Crystal record: Cu2GeSe3 (Cmc21)

This crystal was derived from Cu2GeSe3 (Imm2) by relaxing it anew from a structure of space group Cmc21.

How was it computed?
Our DFT code relaxed the cell in r2SCAN, with our DFT code's soft PAW datasets, plane waves to 500 eV, Gaussian smearing of 0.1 eV. That geometry also served for the hybrid HSE06 (our DFT code).

Computing times, on virtual CPUs of a shared AMD EPYC server
Method | k-points | One run
r2SCAN (our DFT code) | 4×4×4 | 1.7 min on 1 CPU
HSE06 (our DFT code) | 4×4×4 | 3.5 min on 4 CPUs
One run is the wall time to compute the 12-atom cell from scratch, at fixed geometry with those k-points, plus any analysis of its bands, orbitals and charges, which differs between methods.

For the thermal conductivity, force constants were fitted to randomly displaced supercells, with k-meshes of their own, for the phonons' Boltzmann equation with three-phonon, four-phonon and isotope scattering. The crystal is perfect, ordered and at its 0 K volume, and conduction and scattering by electrons are left out. With r2SCAN or PBEsol, half of about 90 measured crystals came within a fifth and nine in ten within a factor of 2, not counting the softest and most anharmonic, for which no value is given. Where a gap was too narrow for Born charges, long-range dipole forces are left out, which in tests changed a value by up to about 10%. A learned potential lacks long-range dipole forces, and is typically 10 to 25% from DFT.

Where are the atoms?
The crystal is orthorhombic (Cmc21). Its primitive cell in extended XYZ format, in Å:
12
Lattice="5.8633 -3.3953 0 5.8633 3.3953 0 0 0 6.498" pbc="T T T"
Cu 1.943 1.119 6.496
Cu 9.783 -1.119 3.247
Cu 9.783 1.119 6.496
Cu 1.943 -1.119 3.247
Ge 5.863 -1.178 3.102
Ge 5.863 1.178 6.351
Se 5.863 -1.167 5.606
Se 5.863 1.167 2.357
Se 1.977 1.134 2.396
Se 9.749 -1.134 5.645
Se 9.749 1.134 2.396
Se 1.977 -1.134 5.645

What does the calculation predict?
Method | Band gap (eV) | Formation energy (eV/atom) | Volume per atom (Å³) | Mean lattice thermal conductivity at 300 K (W/(m K))
r2SCAN | 0.15 | −0.283 | 21.56 | 4.93
HSE06 | 0.77 | n/a | n/a | n/a

The r2SCAN gap is so narrow that the bands may be crossed or inverted. VdW-DF2 in the program VASP disagrees on the volume per atom, giving 24.91 Å³.

What has been measured?
A sample of this composition has been made, with a cell that fits Imm2 (quoted by Cho et al., 2011).

What is known of its stability?
At 0 K, r2SCAN finds no imaginary vibration at the zone centre. In r2SCAN another structure, of space group Imm2, lies 12 meV/atom lower.